Relaxed structures: TaNi2Pd

Superlattices of TaNi2Pd and TaCu2Pd were built with (010) interfaces. Each has n planes of Ni and then n of Cu, and n was varied. Indices refer to the conventional cell of the ordered crystal (Pmmn). Each stands free: its atoms and lattice relaxed, so the two kinds of layer share one in-plane lattice. The two pure crystals are given unstrained, in the same structure.

TaCuNiPd (P21/m), 1 + 1 superlattice, relaxed in PBEsol (VASP):
{"group": "P2_1/m", "cell": {"a": 4.58, "b": 4.421, "c": 5.277, "beta": 90.54}, "sites": [["Cu", "2e", 0.3415, 0.25, 0.0004], ["Ni", "2e", 0.3413, 0.25, 0.5042], ["Pd", "2e", 0.1665, 0.75, 0.233], ["Ta", "2e", 0.1621, 0.75, 0.723]]}

TaCuNiPd (Pmm2), 2 + 2 superlattice, relaxed in PBEsol (VASP):
{"group": "Pmm2", "cell": {"a": 4.402, "b": 10.631, "c": 4.558}, "sites": [["Cu", "2g", 0, 0.3732, 0.3419], ["Cu", "2h", 0.5, 0.371, 0.6592], ["Ni", "2g", 0, 0.1233, 0.3389], ["Ni", "2h", 0.5, 0.123, 0.6608], ["Pd", "1a", 0, 0, 0.8262], ["Pd", "1b", 0, 0.5, 0.833], ["Pd", "2h", 0.5, 0.2509, 0.1691], ["Ta", "1c", 0.5, 0, 0.1679], ["Ta", "1d", 0.5, 0.5, 0.1596], ["Ta", "2g", 0, 0.2405, 0.8369]]}

TaCu2Pd (Pmmn), relaxed in PBEsol (VASP):
{"group": "Pmmn", "origin": 2, "cell": {"a": 4.395, "b": 5.495, "c": 4.528}, "sites": [["Cu", "4e", 0.25, 0.5016, 0.657], ["Pd", "2b", 0.25, 0.75, 0.1665], ["Ta", "2a", 0.25, 0.25, 0.1579]]}
